Relaxed structures from a DFT study of InGaZnO4 (R3m) with Tl on 11.1% of the Ga sites (1.4×10²¹ cm⁻³); crystal with Ga and Zn in separate layers, periodic array of neutral dopants, at the undoped r2SCAN lattice

They can include metastable forms, forms that only their symmetry keeps from distorting, and reference structures, such as a clean host or a free molecule. Many lattices were held, and may come from another functional.

A doped cell (8 Ga, 9 In, 36 O, 1 Tl and 9 Zn atoms), relaxed in r2SCAN on the undoped crystal's lattice:
63
Lattice="-4.966 8.6013 0 9.932 0 0 4.966 -0.9557 -8.5883" pbc="T T T"
O 8.275 6.689 -8.262
O 4.958 0.989 -8.054
O 11.592 0.989 -8.053
O 6.593 3.813 -8.052
O 9.959 3.813 -8.05
O 1.673 6.668 -8.054
O 4.947 6.669 -8.054
O 8.275 0.964 -8.028
O 3.309 3.82 -8.033
Ga 4.981 1.006 -6.064
Ga 8.276 0.956 -6.06
Ga 11.57 1.006 -6.064
O 3.309 1.916 -6.084
O 6.626 1.908 -6.068
O 9.925 1.908 -6.068
Ga 3.31 3.822 -6.065
Ga 6.586 3.784 -6.067
Ga 9.965 3.784 -6.066
O 8.275 4.547 -6.117
O 1.659 4.778 -6.077
O 4.96 4.778 -6.078
Ga 1.705 6.682 -6.06
Ga 4.913 6.682 -6.06
Tl 8.275 6.689 -6.106
O 3.309 7.653 -6.089
O 0.2 7.762 -6.122
O 6.419 7.762 -6.122
O 8.275 0.948 -4.112
O 1.668 0.962 -4.103
O 4.949 0.962 -4.104
O 0.01 3.831 -4.104
O 3.309 3.82 -4.119
O 6.608 3.831 -4.105
O 1.66 6.685 -4.096
O 4.958 6.684 -4.097
O -1.657 6.693 -3.98
In 6.614 1.916 -3.059
In 9.935 1.916 -3.058
In 3.309 1.916 -3.037
In 1.656 4.776 -3.044
In 4.962 4.776 -3.044
In 8.275 4.757 -3.001
In 3.308 7.643 -3.016
In 0.015 7.659 -2.997
In 6.603 7.658 -2.998
O 3.309 0.017 -1.966
O 6.617 0.022 -1.988
O 9.932 0.021 -1.988
O 1.656 2.867 -1.986
O 4.963 2.867 -1.986
O 8.274 2.853 -1.991
O 0.007 5.727 -1.977
O 3.309 5.715 -1.992
O 6.611 5.727 -1.977
Zn 0.059 0.04 -0.027
Zn 3.309 0.006 -0.008
Zn 6.559 0.041 -0.027
Zn 1.656 2.867 -0.028
Zn 4.962 2.867 -0.028
Zn 8.275 2.876 -0.028
Zn -0.009 5.728 -0.02
Zn 3.31 5.661 -0.037
Zn 6.628 5.728 -0.02
